Crystal record: PbHg4S3Se2 (Imm2)

This crystal was built from PbCd4S3Se2 (Imm2; itself made from CdS by substitution) by replacing Cd by Hg.

How was it computed?
Structure relaxed by HSE06 in our DFT code. Relaxed separately: r2SCAN (our DFT code) and the machine-learned potential PET-MAD-S 1.6.

Computing times, on virtual CPUs of a shared AMD EPYC server
Method | k-points | One run
HSE06 (our DFT code) | 6×6×6 | 66 s on 12 CPUs
r2SCAN (our DFT code) | 6×6×6 | 2.6 min on 1 CPU
OFR2 (VASP) | 6×6×6 | not given
r2SCAN+rVV10 (our DFT code) | 6×6×6 | 83 s on 1 CPU
Hartree-Fock (VASP) | 3×3×3 | not given
PET-MAD-S 1.6 | n/a | under 1 s on 1 CPU
One run is the wall time to compute the 10-atom cell from scratch, at fixed geometry with those k-points, plus any analysis of its bands, orbitals and charges, which differs between methods.

A machine-learned potential finds that this structure, once disturbed, distorts and gains at least 21 meV per atom. Spin-orbit coupling is left out of the properties listed below, though the crystal holds Hg and Pb. The formation energy's elemental references include the S8 molecule.

What does the calculation predict?
Property | HSE06 | r2SCAN | PET-MAD-S 1.6
Band gap (eV) | 0.73 | 0.33 | n/a
Formation energy (eV/atom) | −0.271 | −0.258 | −0.261
Volume per atom (Å³) | 29.13 | 29.16 | 29.27
Harmonic-mean electron mass (m_e) | 0.155 | 0.118 | n/a

In HSE06 the gap is direct. LDA in the program VASP disagrees on the band gap, giving 0.03 eV. Local-orbital PBEsol in the program CP2K disagrees on the band gap, giving 0.05 eV.

What is known of its stability?
At 0 K, PET-MAD-S 1.6 finds a vibration that is very soft or unstable.

Where are the atoms?
data_PbHg4S3Se2
_symmetry_space_group_name_H-M 'Imm2'
_symmetry_Int_Tables_number 44
_cell_length_a 4.311
_cell_length_b 4.351
_cell_length_c 31.063
_cell_angle_alpha 90
_cell_angle_beta 90
_cell_angle_gamma 90
loop_
_atom_site_label
_atom_site_fract_x
_atom_site_fract_y
_atom_site_fract_z
S1 0 0.5 0.1482
S2 0 0.5 0.3392
S3 0.5 0 0.0576
Se1 0.5 0 0.2438
Se2 0.5 0 0.462
Hg1 0 0 0.0119
Hg2 0 0 0.6026
Hg3 0 0 0.1934
Hg4 0 0 0.7935
Pb1 0 0 0.3978